Monoclinic Hf2Al3NbC6 from first principles

Hf2Al3NbC6 was derived from Hf5NbC6 (C2/m; itself made from HfC by substitution) by replacing 60% of the Hf by Al in an ordered pattern.

How was it computed?
We optimised the atoms and lattice with plane-wave PBE in VASP, keeping the symmetry. For comparison we relaxed it with the machine-learned potential MACE-MPA-0.

Computing times, on virtual CPUs of a shared server
Method | k-points | One run
PBE (VASP) | 7×7×6 | 2.7 min on 2 CPUs
r2SCAN (VASP) | 7×7×6 | 4.8 min on 4 CPUs
MACE-MPA-0 | n/a | under 1 s on 1 CPU
One run is the wall time to compute the 12-atom cell from scratch, at fixed geometry with those k-points, plus any analysis of its bands, orbitals and charges, which differs between methods.

The density of states is a broadened average over interpolated bands, and can be 20% or more from the value at the Fermi level itself. The formation energy's elemental references include diamond-cubic C.

Where are the atoms?
The crystal is monoclinic (C2). Its primitive cell in fractional coordinates:
a, b, c = 5.453, 5.453, 5.481 Å; α, β, γ = 99.78°, 99.78°, 119.4°
C 0.4245 0.0914 0.2567
C 0.9086 0.5755 0.7433
C 0.0834 0.4215 0.2575
C 0.5785 0.9166 0.7425
C 0.7531 0.7484 0.2588
C 0.2516 0.2469 0.7412
Nb 0.5041 0.4959 0.5
Al 0.6656 0.3344 0
Al 0.1657 0.8343 0.5
Al 0.8334 0.1666 0.5
Hf 0.3331 0.6669 0
Hf 0.9984 0.0016 0

What is known of its stability?
At 0 K, MACE-MPA-0 finds no imaginary vibration in a supercell of 24 atoms. Its PBE energy of mixing from Hf5NbC6 and Al5NbC6 in the C2/m structure is +108 meV/atom.

What does the calculation predict?
Method | Formation energy (eV/atom) | Volume per atom (Å³) | Bulk modulus (GPa) | Density of states within 0.4 eV of E_F (states/eV per atom)
PBE | −0.107 | 11.14 | n/a | 0.41
MACE-MPA-0 | −0.166 | 11.32 | 193 | n/a

It has no band gap in PBE, and the states at the Fermi level are mainly C p.